Relaxed structures: Y2O3

In Y2O3, one Y atom in 18 (site 2 of 3) was replaced by Gd or Ta. All runs used one cell of 45 atoms, in which the atoms and the lattice relaxed.

Y2O3 (C2/m), relaxed in PBEsol:
{"group": "C2/m", "cell": {"a": 13.832, "b": 3.471, "c": 8.558, "beta": 100.17}, "sites": [["O", "2a", 0, 0, 0], ["O", "4i", 0.0285, 0, 0.6566], ["O", "4i", 0.1281, 0.5, 0.2828], ["O", "4i", 0.1747, 0.5, 0.9701], ["O", "4i", 0.2063, 0.5, 0.6236], ["Y", "4i", 0.0329, 0.5, 0.8131], ["Y", "4i", 0.1353, 0, 0.4873], ["Y", "4i", 0.1904, 0, 0.1369]]}

Gd substituting for Y (site 2 of 3) in Y2O3 (C2/m), 1 in 18, spin-polarized, relaxed in PBEsol:
45
Lattice="1.5118 0 -8.4325 -6.922 -5.2119 0.0034 -6.922 5.2119 0.0034" pbc="T T T"
O -12.328 0 -8.423
O -0.947 -1.733 -8.182
O -7.869 0 -8.185
O -0.947 1.733 -8.182
Y -2.976 -1.731 -7.275
Gd -9.917 0 -7.272
Y -2.976 1.731 -7.275
Y -6.137 0 -6.865
Y -6.157 -3.469 -6.842
Y -6.157 3.469 -6.842
O -4.075 -3.439 -6.036
O -4.059 0 -6.047
O -4.075 3.439 -6.036
O -6.333 -1.724 -5.536
O 0.612 0 -5.531
O -6.333 1.724 -5.536
O -1.894 -1.734 -5.265
O -1.894 1.734 -5.265
O -8.858 0 -5.226
Y -4.279 -1.736 -4.322
Y -11.192 0 -4.305
Y -4.279 1.736 -4.322
Y -8.059 -1.738 -4.103
Y -1.13 0 -4.108
Y -8.059 1.738 -4.103
O -10.414 -1.741 -3.171
O -3.493 0 -3.176
O -10.414 1.741 -3.171
O -6.01 -1.739 -2.894
O -12.927 0 -2.881
O -6.01 1.739 -2.894
O -8.269 -3.475 -2.382
O -8.266 0 -2.377
O -8.269 3.475 -2.382
Y -6.191 -3.472 -1.57
Y -6.185 0 -1.578
Y -6.191 3.472 -1.57
Y -9.347 -1.741 -1.152
Y -2.431 0 -1.156
Y -9.347 1.741 -1.152
O -11.377 -1.76 -0.26
O -4.459 0 -0.252
O -11.377 1.76 -0.26
O -6.928 -1.736 0
O -6.928 1.736 0

Gd substituting for Y (site 2 of 3) in Y2O3 (C2/m), 1 in 18, spin-polarized, relaxed in r2SCAN:
45
Lattice="1.5253 0 -8.4866 -6.9796 -5.24 0.0041 -6.9796 5.24 0.0041" pbc="T T T"
O -12.425 0 -8.473
O -0.953 -1.741 -8.231
O -7.933 0 -8.234
O -0.953 1.741 -8.231
Y -2.998 -1.74 -7.32
Gd -9.998 0 -7.317
Y -2.998 1.74 -7.32
Y -6.207 -3.488 -6.887
Y -6.187 0 -6.912
Y -6.207 3.488 -6.887
O -4.115 -3.456 -6.077
O -4.098 0 -6.089
O -4.115 3.456 -6.077
O -6.394 -1.733 -5.574
O 0.611 0 -5.568
O -6.394 1.733 -5.574
O -1.913 -1.743 -5.296
O -8.936 0 -5.255
O -1.913 1.743 -5.296
Y -4.314 -1.746 -4.347
Y -11.284 0 -4.328
Y -4.314 1.746 -4.347
Y -8.126 -1.747 -4.13
Y -1.139 0 -4.136
Y -8.126 1.747 -4.13
O -10.496 -1.751 -3.193
O -3.519 0 -3.198
O -10.496 1.751 -3.193
O -6.053 -1.748 -2.91
O -13.026 0 -2.895
O -6.053 1.748 -2.91
O -8.331 -3.495 -2.393
O -8.329 0 -2.389
O -8.331 3.495 -2.393
Y -6.242 -3.49 -1.577
Y -6.236 0 -1.585
Y -6.242 3.49 -1.577
Y -9.426 -1.751 -1.159
Y -2.454 0 -1.165
Y -9.426 1.751 -1.159
O -11.472 -1.773 -0.264
O -4.498 0 -0.256
O -11.472 1.773 -0.264
O -6.987 -1.746 -0.001
O -6.987 1.746 -0.001

Ta substituting for Y (site 2 of 3) in Y2O3 (C2/m), 1 in 18, spin-polarized, relaxed in PBEsol:
45
Lattice="1.4824 0 -8.4167 -6.8969 -5.1713 -0.0165 -6.8969 5.1713 -0.0165" pbc="T T T"
O -5.34 -1.743 -8.402
O -5.34 1.743 -8.402
O -0.998 -1.785 -8.177
O -0.998 1.785 -8.177
O -7.846 0 -8.149
Y -2.998 -1.799 -7.265
Y -2.998 1.799 -7.265
Ta -9.723 0 -7.185
Y -6.128 -3.467 -6.934
Y -6.128 3.467 -6.934
Y -6.125 0 -6.812
O -3.995 -3.665 -6.163
O -3.995 3.665 -6.163
O -4.066 0 -6.016
O 0.521 0 -5.577
O -6.251 -1.783 -5.535
O -6.251 1.783 -5.535
O -8.792 0 -5.285
O -2.005 -1.736 -5.212
O -2.005 1.736 -5.212
Y -11.188 0 -4.399
Y -4.25 -1.706 -4.298
Y -4.25 1.706 -4.298
Y -8.01 -1.741 -4.128
Y -1.163 0 -4.112
Y -8.01 1.741 -4.128
O -10.438 -1.708 -3.176
O -10.438 1.708 -3.176
O -3.52 0 -3.13
O -12.933 0 -2.976
O -5.994 -1.715 -2.893
O -5.994 1.715 -2.893
O -8.25 -3.414 -2.412
O -8.245 0 -2.382
O -8.25 3.414 -2.412
Y -6.158 -3.468 -1.611
Y -6.133 0 -1.555
Y -6.158 3.468 -1.611
Y -9.353 -1.698 -1.197
Y -9.353 1.698 -1.197
Y -2.408 0 -1.128
O -11.38 -1.489 -0.223
O -4.428 0 -0.217
O -11.38 1.489 -0.223
O -0.222 0 -0.124

Ta substituting for Y (site 2 of 3) in Y2O3 (C2/m), 1 in 18, spin-polarized, relaxed in r2SCAN:
45
Lattice="1.5028 0 -8.4714 -6.961 -5.1953 -0.0112 -6.961 5.1953 -0.0112" pbc="T T T"
O -5.387 -1.749 -8.455
O -5.387 1.749 -8.455
O -0.999 -1.792 -8.227
O -7.91 0 -8.202
O -0.999 1.792 -8.227
Y -3.009 -1.807 -7.309
Y -3.009 1.807 -7.309
Ta -9.826 0 -7.229
Y -6.178 -3.48 -6.969
Y -6.178 3.48 -6.969
Y -6.178 0 -6.868
O -4.046 -3.646 -6.179
O -4.046 3.646 -6.179
O -4.107 0 -6.058
O -6.327 -1.781 -5.569
O 0.526 0 -5.615
O -6.327 1.781 -5.569
O -8.896 0 -5.279
O -2.012 -1.743 -5.247
O -2.012 1.743 -5.247
Y -11.277 0 -4.416
Y -4.291 -1.717 -4.327
Y -4.291 1.717 -4.327
Y -8.089 -1.745 -4.147
Y -1.169 0 -4.141
Y -8.089 1.745 -4.147
O -10.527 -1.722 -3.19
O -3.537 0 -3.16
O -10.527 1.722 -3.19
O -13.039 0 -2.984
O -6.035 -1.723 -2.905
O -6.035 1.723 -2.905
O -8.316 -3.432 -2.418
O -8.31 0 -2.388
O -8.316 3.432 -2.418
Y -6.214 -3.486 -1.613
Y -6.191 0 -1.558
Y -6.214 3.486 -1.613
Y -9.439 -1.703 -1.195
Y -9.439 1.703 -1.195
Y -2.427 0 -1.136
O -11.479 -1.522 -0.228
O -4.465 0 -0.223
O -11.479 1.522 -0.228
O -0.215 0 -0.121
